Orthorhombic SrPbO3 from first principles

SrPbO3 was modelled from SrRuO3 (Cmcm) by replacing Ru by Pb.

We optimised the atoms and lattice with plane-wave PBE in Quantum ESPRESSO, keeping the symmetry. We then ran r2SCAN (VASP) on the result. For comparison we relaxed it with the machine-learned potential MACE-MPA-0.

Computing times, on virtual CPUs of a shared server
Method | k-points | One run
PBE (Quantum ESPRESSO) | 10×10×4 | 2.6 min on 8 CPUs
r2SCAN (VASP) | 10×10×4 | not given
MACE-MPA-0 | n/a | under 1 s on 1 CPU
One run is the wall time to compute the 10-atom cell from scratch, at fixed geometry with those k-points, plus any analysis of its bands, orbitals and charges, which differs between methods.

Spin-orbit coupling is left out of the properties listed below, though the crystal holds Pb.

The crystal is orthorhombic (Cmcm). Its primitive cell in POSCAR format:
SrPbO3
1.0
1.6823 -5.5525 0
1.6823 5.5525 0
0 0 8.0241
O Sr Pb
6 2 2
Direct
0.079 0.921 0.25
0.921 0.079 0.75
0.3687 0.6313 0.0524
0.6313 0.3687 0.9476
0.3687 0.6313 0.4476
0.6313 0.3687 0.5524
0.7437 0.2563 0.25
0.2563 0.7437 0.75
0 0 0.5
0 0 0

Sr has 8 O at 2.48 to 2.73 Å; Pb has 6 O at 2.19 to 2.27 Å.

At 0 K, MACE-MPA-0 finds no imaginary vibration in a supercell of 80 atoms.

Band gap (eV): PBE gives 0.77, r2SCAN gives 1.08
Formation energy (eV/atom): PBE gives −1.704, MACE-MPA-0 gives −1.872
Volume per atom (Å³): PBE gives 14.99, MACE-MPA-0 gives 15.00
Bulk modulus (GPa): MACE-MPA-0 gives 105
Harmonic-mean electron mass (m_e): PBE gives 0.227

In PBE the gap is indirect; the valence edge is mainly O p; the conduction edge is mainly O p and Pb s.